Crystal record: NaLi2AcP2 (P-3m1)

The starting structure is a calculated one from the Alexandria database (agm004745572).

Structure relaxed by HSE06 in the program VASP. Relaxed separately: r2SCAN (VASP) and the machine-learned potential PET-OMat-S.

Computing times, on virtual CPUs of a shared Intel Xeon server
Method | k-points | One run
HSE06 (VASP) | 3×3×2 | 3.8 min on 1 CPU
r2SCAN (VASP) | 7×7×4 | 2.2 min on 1 CPU
SCAN (VASP) | 7×7×4 | 2.9 min on 1 CPU
HSE12 (VASP) | 4×4×2 | 2.6 min on 2 CPUs
HSE06+BSE (VASP) | 8×8×4 | 27 min on 16 CPUs
PET-OMat-S | n/a | under 1 s on 1 CPU
One run is the wall time to compute the 6-atom cell from scratch, at fixed geometry with those k-points, plus any analysis of its bands, orbitals and charges, which differs between methods. Semilocal runs correct the energies, forces and stresses of HSE06 (VASP) for a coarse k-mesh, and a single run's time leaves them out. The time of a method with +BSE in its name includes its semilocal bands and screening, but not the run whose gap it borrows.

Spin-orbit coupling is left out of the properties listed below, though the crystal holds Ac. The formation energy's elemental references include orthorhombic P. Optical values are for the mean permittivity over polarisations, from direct transitions, broadened by 0.1 eV or more, and lack excitons, local fields and phonons. They have a k-mesh of their own (12×12×6), which can leave them a few per cent off. For HSE06 they come from its own bands, often on a coarser mesh. The onset of absorption is not the band gap. In tests on known crystals, it was typically 23% too low in PBEsol and 8% too low in r2SCAN, but 9% too high with the hybrid HSE06. In tests on transparent crystals, the index at 589 nm was typically 11% too high in PBEsol and 6% too high in r2SCAN, and 3 or 4% off with the hybrid HSE06. The HSE06 k-mesh is coarse, which can put its gap about 0.1 eV off.

Band gap (eV): HSE06 gives 1.47, r2SCAN gives 1.21
Formation energy (eV/atom): HSE06 gives −1.019, r2SCAN gives −1.082, PET-OMat-S gives −0.913
Volume per atom (Å³): HSE06 gives 20.10, r2SCAN gives 20.26, PET-OMat-S gives 20.34
Onset of strong absorption (10 per μm), in eV: HSE06 gives 2.20, r2SCAN gives 1.82
Reflectance at 589 nm (%): HSE06 gives 31.6, r2SCAN gives 31.9
Refractive index at 589 nm: HSE06 gives 3.53, r2SCAN gives 3.43

In HSE06 the gap is indirect; the valence edge is mainly P p. PBEsol in the program VASP disagrees on the band gap, giving 0.82 eV. All-electron WC in the program Elk disagrees on the band gap, giving 0.84 eV. TM in the program VASP has no result, as its relaxation didn't settle in 14 steps.

At 0 K, PBEsol in the program VASP finds no imaginary vibration at the zone centre.

The crystal is trigonal (P-3m1). Its primitive cell in fractional coordinates:
a, b, c = 4.39, 4.39, 7.227 Å; α, β, γ = 90°, 90°, 120°
Li 0.3333 0.6667 0.145
Li 0.6667 0.3333 0.855
Na 0 0 0
P 0.3333 0.6667 0.7594
P 0.6667 0.3333 0.2406
Ac 0 0 0.5